Relaxed structures: MgLaSn

In MgLaSn, a fraction x of the Mg atoms was replaced by Zn. Every composition used one cell of 12 atoms with 4 of these sites, and the atoms and the lattice relaxed.

MgLaSn (Fmmm), relaxed in r2SCAN (our DFT code):
{"group": "Fmmm", "cell": {"a": 6.478, "b": 6.479, "c": 16.584}, "sites": [["La", "8i", 0, 0, 0.1649], ["Mg", "8e", 0.25, 0.25, 0], ["Sn", "8i", 0, 0, 0.3707]]}

MgLaSn (started in Fmmm), relaxed in PBEsol (our DFT code) (doubtful: it relaxed to a cell whose proportions differ from the given one's by over 8%):
{"group": "I4/mmm", "cell": {"a": 4.529, "c": 16.342}, "sites": [["La", "4e", 0, 0, 0.1659], ["Mg", "4c", 0, 0.5, 0], ["Sn", "4e", 0, 0, 0.37]]}

MgLaSn (started in Fmmm), relaxed in LDA (VASP):
{"group": "I4/mmm", "cell": {"a": 4.496, "c": 16.195}, "sites": [["La", "4e", 0, 0, 0.1657], ["Mg", "4c", 0, 0.5, 0], ["Sn", "4e", 0, 0, 0.37]]}

MgLaSn (Fmmm), relaxed in r2SCAN+SOC (our DFT code):
{"group": "Fmmm", "cell": {"a": 6.477, "b": 6.477, "c": 16.579}, "sites": [["La", "8i", 0, 0, 0.165], ["Mg", "8e", 0.25, 0.25, 0], ["Sn", "8i", 0, 0, 0.3707]]}

MgLaSn (Fmmm), relaxed in HSE06 (our DFT code):
{"group": "Fmmm", "cell": {"a": 6.467, "b": 6.471, "c": 16.53}, "sites": [["La", "8i", 0, 0, 0.1646], ["Mg", "8e", 0.25, 0.25, 0], ["Sn", "8i", 0, 0, 0.37]]}

MgLaSn (started in Fmmm), relaxed in vdW-DF-C09 (SIESTA):
{"group": "I4/mmm", "cell": {"a": 4.538, "c": 16.384}, "sites": [["La", "4e", 0, 0, 0.1663], ["Mg", "4c", 0, 0.5, 0], ["Sn", "4e", 0, 0, 0.3691]]}

Mg3ZnLa4Sn4 (C2/m), relaxed in PBEsol (our DFT code) (doubtful: it relaxed to a cell whose proportions differ from the given one's by over 8%):
{"group": "C2/m", "cell": {"a": 6.372, "b": 16.123, "c": 6.371, "beta": 90.26}, "sites": [["La", "8j", 0.2448, 0.336, 0.7537], ["Mg", "2a", 0, 0, 0], ["Mg", "2c", 0, 0, 0.5], ["Mg", "2d", 0, 0.5, 0.5], ["Sn", "8j", 0.2474, 0.129, 0.7487], ["Zn", "2b", 0, 0.5, 0]]}

Mg3ZnLa4Sn4 (C2/m), relaxed in r2SCAN+SOC (our DFT code):
{"group": "C2/m", "cell": {"a": 6.447, "b": 16.381, "c": 6.444, "beta": 90.08}, "sites": [["La", "8j", 0.244, 0.163, 0.2459], ["Mg", "2b", 0, 0.5, 0], ["Mg", "2c", 0, 0, 0.5], ["Mg", "2d", 0, 0.5, 0.5], ["Sn", "8j", 0.246, 0.3712, 0.2523], ["Zn", "2a", 0, 0, 0]]}

MgZnLa2Sn2 (started in Immm), relaxed in PBEsol (our DFT code) (doubtful: it relaxed to a cell whose proportions differ from the given one's by over 8%):
{"group": "C2/m", "cell": {"a": 6.327, "b": 15.906, "c": 4.432, "beta": 134.45}, "sites": [["La", "4g", 0, 0.1626, 0], ["Mg", "2c", 0, 0, 0.5], ["Sn", "4g", 0, 0.3728, 0], ["Zn", "2d", 0, 0.5, 0.5]]}

MgZnLa2Sn2 (started in Immm), relaxed in LDA (VASP):
{"group": "C2/m", "cell": {"a": 6.279, "b": 15.756, "c": 4.392, "beta": 134.38}, "sites": [["La", "4g", 0, 0.1624, 0], ["Mg", "2c", 0, 0, 0.5], ["Sn", "4g", 0, 0.373, 0], ["Zn", "2d", 0, 0.5, 0.5]]}

MgZnLa2Sn2 (Immm), relaxed in r2SCAN+SOC (our DFT code):
{"group": "Immm", "cell": {"a": 4.513, "b": 4.546, "c": 16.17}, "sites": [["La", "4i", 0, 0, 0.1613], ["Mg", "2b", 0, 0.5, 0.5], ["Sn", "4i", 0, 0, 0.3724], ["Zn", "2d", 0, 0.5, 0]]}

MgZnLa2Sn2 (Immm), relaxed in HSE06 (our DFT code):
{"group": "Immm", "cell": {"a": 4.509, "b": 4.549, "c": 16.153}, "sites": [["La", "4i", 0, 0, 0.1616], ["Mg", "2b", 0, 0.5, 0.5], ["Sn", "4i", 0, 0, 0.3718], ["Zn", "2d", 0, 0.5, 0]]}

MgZnLa2Sn2 (Immm), relaxed in vdW-DF-C09 (SIESTA):
{"group": "Immm", "cell": {"a": 4.462, "b": 4.506, "c": 15.946}, "sites": [["La", "4i", 0, 0, 0.1625], ["Mg", "2b", 0, 0.5, 0.5], ["Sn", "4i", 0, 0, 0.3713], ["Zn", "2d", 0, 0.5, 0]]}

MgZn3La4Sn4 (C2/m), relaxed in PBEsol (our DFT code) (doubtful: it relaxed to a cell whose proportions differ from the given one's by over 8%):
{"group": "C2/m", "cell": {"a": 6.308, "b": 15.653, "c": 6.308, "beta": 90.82}, "sites": [["La", "8j", 0.2453, 0.1602, 0.2468], ["Mg", "2d", 0, 0.5, 0.5], ["Sn", "8j", 0.2484, 0.3741, 0.2501], ["Zn", "2a", 0, 0, 0], ["Zn", "2b", 0, 0.5, 0], ["Zn", "2c", 0, 0, 0.5]]}

MgZn3La4Sn4 (C2/m), relaxed in r2SCAN+SOC (our DFT code):
{"group": "C2/m", "cell": {"a": 6.389, "b": 15.916, "c": 6.388, "beta": 90.43}, "sites": [["La", "8j", 0.2446, 0.1589, 0.2464], ["Mg", "2d", 0, 0.5, 0.5], ["Sn", "8j", 0.2473, 0.3735, 0.2509], ["Zn", "2a", 0, 0, 0], ["Zn", "2b", 0, 0.5, 0], ["Zn", "2c", 0, 0, 0.5]]}

ZnLaSn (I4/mmm), relaxed in LDA (VASP):
{"group": "I4/mmm", "cell": {"a": 4.409, "c": 15.259}, "sites": [["La", "4e", 0, 0, 0.1579], ["Sn", "4e", 0, 0, 0.3762], ["Zn", "4c", 0, 0.5, 0]]}

ZnLaSn (I4/mmm), relaxed in r2SCAN+SOC (our DFT code):
{"group": "I4/mmm", "cell": {"a": 4.499, "c": 15.688}, "sites": [["La", "4e", 0, 0, 0.1569], ["Sn", "4e", 0, 0, 0.3751], ["Zn", "4c", 0, 0.5, 0]]}

ZnLaSn (started in I4/mmm), relaxed in HSE06 (our DFT code):
{"group": "Fmmm", "cell": {"a": 6.359, "b": 6.361, "c": 15.742}, "sites": [["La", "8i", 0, 0, 0.1581], ["Sn", "8i", 0, 0, 0.374], ["Zn", "8e", 0.25, 0.25, 0]]}

ZnLaSn (I4/mmm), relaxed in vdW-DF-C09 (SIESTA):
{"group": "I4/mmm", "cell": {"a": 4.449, "c": 15.456}, "sites": [["La", "4e", 0, 0, 0.1578], ["Sn", "4e", 0, 0, 0.3736], ["Zn", "4c", 0, 0.5, 0]]}
